Relaxed structures: Mo2V2S5Se3

In Mo2V2S5Se3, one Mo atom in 4 (next to 3 S and 3 Se) was replaced by Sc, In or Sb. All runs used one cell of 24 atoms, in which the atoms and the lattice relaxed.

Mo2V2S5Se3 (P1), relaxed in r2SCAN+D3(BJ):
24
Lattice="0.0009 6.4362 -0.0006 1.0821 3.2187 -5.4808 -12.6157 -1.6108 0.126" pbc="T T T"
V -2.049 4.828 -5.229
V -2.049 8.046 -5.229
Se -3.839 3.219 -4.64
Se -3.839 6.437 -4.64
Se -10.356 3.217 -4.078
S -0.834 3.219 -4.064
Se -10.356 6.435 -4.078
S -0.833 6.437 -4.065
S -7.322 3.217 -3.469
S -7.322 6.435 -3.47
V -8.9 1.608 -2.895
V -8.899 4.826 -2.895
Mo -2.589 3.218 -2.447
Mo -2.589 6.436 -2.447
S -4.252 1.609 -1.817
S -4.251 4.827 -1.817
S -10.699 1.608 -1.375
S -10.699 4.826 -1.375
S -1.293 1.609 -1.232
S -1.292 4.827 -1.232
Se -7.622 1.607 -0.758
Se -7.622 4.825 -0.758
Mo -9.444 -0.001 -0.127
Mo -9.444 3.217 -0.127

Mo2V2S5Se3 (P1), relaxed in rVV10:
24
Lattice="0.0019 6.5363 -0.0006 1.075 3.2689 -5.5678 -12.7263 -1.6377 0.0887" pbc="T T T"
V -2.077 4.902 -5.33
V -2.076 8.17 -5.331
Se -3.903 3.268 -4.716
Se -3.902 6.537 -4.716
Se -10.479 3.266 -4.167
Se -10.478 6.534 -4.167
S -0.848 3.268 -4.147
S -0.847 6.536 -4.147
S -7.397 3.265 -3.561
S -7.396 6.533 -3.561
V -8.989 1.632 -2.96
V -8.988 4.9 -2.96
Mo -2.615 3.267 -2.491
Mo -2.614 6.535 -2.491
S -4.301 1.634 -1.851
S -4.3 4.902 -1.852
S -10.809 1.632 -1.419
S -10.808 4.9 -1.419
S -1.29 1.633 -1.269
S -1.289 4.901 -1.269
Se -7.668 1.631 -0.8
Se -7.667 4.899 -0.801
Mo -9.527 -0.002 -0.164
Mo -9.526 3.266 -0.165

Mo2V2S5Se3 (P1), relaxed in HSE06+D3(BJ):
24
Lattice="0.0003 6.3093 -0.0015 1.0692 3.156 -5.3581 -12.1591 -1.578 0.1845" pbc="T T T"
V -1.962 4.735 -5.088
V -1.961 7.889 -5.089
Se -3.738 3.157 -4.535
Se -3.738 6.312 -4.536
S -0.736 3.157 -3.958
S -0.736 6.312 -3.958
Se -10.019 3.154 -3.937
Se -10.019 6.308 -3.938
S -6.957 3.153 -3.328
S -6.957 6.308 -3.329
V -8.545 1.576 -2.811
V -8.545 4.731 -2.812
Mo -2.488 3.155 -2.385
Mo -2.488 6.31 -2.386
S -4.146 1.579 -1.768
S -4.146 4.733 -1.769
S -10.344 1.576 -1.313
S -10.344 4.731 -1.313
S -1.2 1.579 -1.175
S -1.2 4.734 -1.175
Se -7.298 1.576 -0.698
Se -7.298 4.73 -0.699
Mo -9.104 -0.001 -0.05
Mo -9.103 3.154 -0.051

Sc substituting for Mo (next to 3 S and 3 Se) in Mo2V2S5Se3 (P1), 1 in 4, spin-polarized, relaxed in r2SCAN+D3(BJ):
24
Lattice="0.0006 6.5535 0.0001 1.1073 3.2768 -5.5704 -12.6508 -1.6397 0.1783" pbc="T T T"
V -2.027 4.915 -5.31
V -2.024 8.193 -5.31
Se -3.808 3.277 -4.7
Se -3.808 6.555 -4.706
Se -10.341 3.275 -4.079
S -0.827 3.279 -4.124
Se -10.434 6.552 -4.064
S -0.827 6.553 -4.125
S -7.358 3.275 -3.477
S -7.309 6.552 -3.438
V -8.917 1.581 -2.874
V -8.917 4.969 -2.874
Mo -2.58 3.277 -2.477
Mo -2.582 6.554 -2.478
S -4.234 1.64 -1.849
S -4.232 4.915 -1.849
S -10.74 1.554 -1.385
S -10.74 4.996 -1.385
S -1.299 1.638 -1.264
S -1.298 4.917 -1.267
Se -7.616 1.581 -0.744
Se -7.615 4.969 -0.745
Mo -9.477 -0.002 -0.098
Sc -9.504 3.275 -0.083

Sc substituting for Mo (next to 3 S and 3 Se) in Mo2V2S5Se3 (P1), 1 in 4, spin-polarized, relaxed in rVV10:
24
Lattice="0.0004 6.6133 -0.0007 1.0947 3.3073 -5.6379 -12.7493 -1.6542 0.1328" pbc="T T T"
V -2.06 4.961 -5.375
V -2.055 8.267 -5.374
Se -3.875 6.614 -4.75
Se -3.876 3.307 -4.748
Se -10.421 3.306 -4.203
S -0.845 3.312 -4.182
S -0.844 6.61 -4.182
Se -10.561 6.613 -4.13
S -7.43 3.306 -3.618
S -7.396 6.613 -3.535
V -8.994 1.589 -2.908
V -8.995 5.024 -2.909
Mo -2.602 3.307 -2.502
Mo -2.603 6.613 -2.504
S -4.279 1.654 -1.852
S -4.278 4.96 -1.85
S -10.859 1.582 -1.457
S -10.859 5.03 -1.458
S -1.299 1.653 -1.267
S -1.299 4.96 -1.267
Se -7.634 1.624 -0.81
Se -7.634 4.988 -0.81
Mo -9.538 -0.001 -0.23
Sc -9.615 3.306 -0.146

In substituting for Mo (next to 3 S and 3 Se) in Mo2V2S5Se3 (P1), 1 in 4, spin-polarized, relaxed in r2SCAN+D3(BJ):
24
Lattice="-0.0001 6.5107 -0.0006 1.11 3.2558 -5.5977 -12.7626 -1.6275 0.1645" pbc="T T T"
V -2.056 4.884 -5.303
V -2.05 8.14 -5.3
Se -3.834 3.256 -4.686
Se -3.84 6.513 -4.698
Se -10.421 3.255 -4.171
S -0.847 3.261 -4.117
S -0.851 6.508 -4.118
Se -10.614 6.51 -4.014
S -7.443 3.255 -3.575
S -7.378 6.51 -3.474
V -8.998 1.584 -2.918
V -8.998 4.926 -2.918
Mo -2.6 3.257 -2.464
Mo -2.607 6.511 -2.468
S -4.256 1.631 -1.824
S -4.254 4.882 -1.822
S -10.858 1.534 -1.454
S -10.859 4.976 -1.456
S -1.326 1.626 -1.241
S -1.323 4.887 -1.239
Se -7.622 1.498 -0.825
Se -7.622 5.011 -0.826
Mo -9.584 -0.001 -0.182
In -9.592 3.255 -0.117

In substituting for Mo (next to 3 S and 3 Se) in Mo2V2S5Se3 (P1), 1 in 4, spin-polarized, relaxed in rVV10:
24
Lattice="-0.0008 6.6248 -0.0004 1.0979 3.3126 -5.6606 -12.8023 -1.6548 0.1316" pbc="T T T"
V -2.072 4.969 -5.383
V -2.067 8.28 -5.383
Se -3.889 6.624 -4.758
Se -3.88 3.311 -4.747
Se -10.489 3.316 -4.236
S -0.858 3.316 -4.187
S -0.861 6.621 -4.188
Se -10.689 6.628 -4.083
S -7.463 3.315 -3.639
S -7.413 6.628 -3.531
V -9.031 1.61 -2.958
V -9.032 5.021 -2.958
Mo -2.61 3.313 -2.498
Mo -2.617 6.623 -2.504
S -4.286 1.657 -1.844
S -4.286 4.966 -1.841
S -10.911 1.555 -1.507
S -10.911 5.078 -1.505
S -1.314 1.653 -1.262
S -1.311 4.971 -1.26
Se -7.611 1.532 -0.856
Se -7.614 5.09 -0.856
Mo -9.614 0.003 -0.215
In -9.631 3.314 -0.151

In substituting for Mo (next to 3 S and 3 Se) in Mo2V2S5Se3 (P1), 1 in 4, spin-polarized, relaxed in HSE06+D3(BJ) (doubtful):
24
Lattice="-0.0001 6.3935 0.001 1.1055 3.1959 -5.5069 -12.3956 -1.5982 0.2239" pbc="T T T"
V -1.991 4.794 -5.206
V -1.978 7.992 -5.199
Se -3.75 3.194 -4.594
Se -3.76 6.396 -4.614
Se -10.13 3.195 -4.083
S -0.766 3.206 -4.02
S -0.772 6.384 -4.02
Se -10.324 6.391 -3.911
S -7.158 3.195 -3.468
S -7.068 6.391 -3.337
V -8.722 1.568 -2.831
V -8.721 4.822 -2.831
Mo -2.524 3.197 -2.403
Mo -2.537 6.394 -2.409
S -4.186 1.603 -1.802
S -4.181 4.791 -1.796
S -10.58 1.5 -1.386
S -10.58 4.896 -1.388
S -1.246 1.594 -1.204
S -1.239 4.8 -1.204
Se -7.343 1.474 -0.752
Se -7.342 4.92 -0.754
Mo -9.283 -0.001 -0.127
In -9.299 3.197 -0.045

Sb substituting for Mo (next to 3 S and 3 Se) in Mo2V2S5Se3 (P1), 1 in 4, relaxed in r2SCAN+D3(BJ):
24
Lattice="0.0015 6.574 -0.0025 1.1115 3.2894 -5.5924 -12.6261 -1.6465 0.1932" pbc="T T T"
V -2.018 4.933 -5.307
V -2.013 8.22 -5.306
Se -3.791 3.289 -4.694
Se -3.792 6.577 -4.701
Se -10.294 3.285 -4.127
S -0.828 3.292 -4.123
S -0.828 6.572 -4.125
Se -10.431 6.572 -4.032
S -7.356 3.286 -3.528
S -7.279 6.572 -3.385
V -8.912 1.58 -2.86
V -8.911 4.99 -2.862
Mo -2.571 3.288 -2.467
Mo -2.573 6.574 -2.471
S -4.218 1.645 -1.82
S -4.216 4.93 -1.819
S -10.739 5.035 -1.45
S -10.74 1.535 -1.447
S -1.304 1.643 -1.239
S -1.303 4.932 -1.24
Se -7.559 1.538 -0.786
Se -7.558 5.034 -0.788
Mo -9.452 -0.003 -0.166
Sb -9.471 3.284 -0.077

Sb substituting for Mo (next to 3 S and 3 Se) in Mo2V2S5Se3 (P1), 1 in 4, relaxed in rVV10:
24
Lattice="0.0008 6.6737 -0.0005 1.116 3.3375 -5.6935 -12.7229 -1.67 0.1878" pbc="T T T"
V -2.038 5.006 -5.403
V -2.031 8.343 -5.401
Se -3.844 3.337 -4.765
Se -3.849 6.675 -4.774
Se -10.394 3.336 -4.215
S -0.836 3.342 -4.198
S -0.838 6.67 -4.199
Se -10.558 6.673 -4.092
S -7.398 3.336 -3.61
S -7.331 6.672 -3.451
V -8.967 1.611 -2.929
V -8.967 5.059 -2.929
Mo -2.589 3.337 -2.501
Mo -2.594 6.673 -2.505
S -4.26 1.67 -1.843
S -4.258 5.004 -1.84
S -10.829 1.542 -1.5
S -10.828 5.129 -1.499
S -1.303 1.666 -1.259
S -1.299 5.007 -1.259
Se -7.581 1.552 -0.824
Se -7.582 5.121 -0.823
Mo -9.521 -0.001 -0.174
Sb -9.58 3.331 -0.08
